Computed properties of Au4BrCl3 (Amm2)

This crystal was modelled from AgCl (P42/mnm) by replacing 25% of the Cl by Br in an ordered pattern, then replacing Ag by Au.

The geometry is from PBEsol (our DFT code, 420 eV cutoff) under symmetry constraints. Single-point runs followed with the hybrid HSE06 (Quantum ESPRESSO) and PBEsol+D3(BJ)+SOC (GPAW).

Computing times, on virtual CPUs of a shared AMD EPYC server
Method | k-points | One run
PBEsol (our DFT code) | 4×4×6 | not given
PBEsol+D3(BJ)+SOC (GPAW) | 4×4×6 | not given
r2SCAN (Quantum ESPRESSO) | 4×4×6 | 3.2 min on 8 CPUs
M05-2X (VASP) | 2×2×4 | not given
HSE06 (Quantum ESPRESSO) | 2×2×4 | 7.4 min on 16 CPUs
One run is the wall time to compute the 8-atom cell from scratch, at fixed geometry with those k-points, plus any analysis of its bands, orbitals and charges, which differs between methods.

A machine-learned potential finds that this structure, once disturbed, distorts and gains at least 199 meV per atom. The formation energy's elemental references include the Br2 molecule.

data_Au4BrCl3
_symmetry_space_group_name_H-M 'Amm2'
_symmetry_Int_Tables_number 38
_cell_length_a 4.438
_cell_length_b 9.64
_cell_length_c 10.278
_cell_angle_alpha 90
_cell_angle_beta 90
_cell_angle_gamma 90
loop_
_atom_site_label
_atom_site_fract_x
_atom_site_fract_y
_atom_site_fract_z
Br1 0 0 0.1808
Cl1 0 0 0.8008
Cl2 0.5 0.1895 0.4889
Au1 0 0.2398 0.0121
Au2 0.5 0 0.2798
Au3 0.5 0 0.7367

At 0 K, PBEsol finds a vibration that is very soft or unstable. In PBEsol it is unstable against its elements.

Band gap (eV): PBEsol gives 0.81, HSE06 gives 1.77, PBEsol+D3(BJ)+SOC gives 0.59
Formation energy (eV/atom): PBEsol gives 0.114
Volume per atom (Å³): PBEsol gives 27.48
Harmonic-mean electron mass (m_e): PBEsol gives 0.224

In PBEsol the gap is direct; the valence edge is mainly Au d and Br p; the conduction edge is mainly Au s and Au d. M05-2X typically makes a semiconductor's gap 2.1 eV too wide. The hybrid M05-2X in the program VASP disagrees on the band gap, giving 4.73 eV. VdW-DF-cx in the program VASP has no result, as its cell changes shape by over a third as it relaxes. r2SCAN in our DFT code has no result, as its cell changes shape by over a third as it relaxes.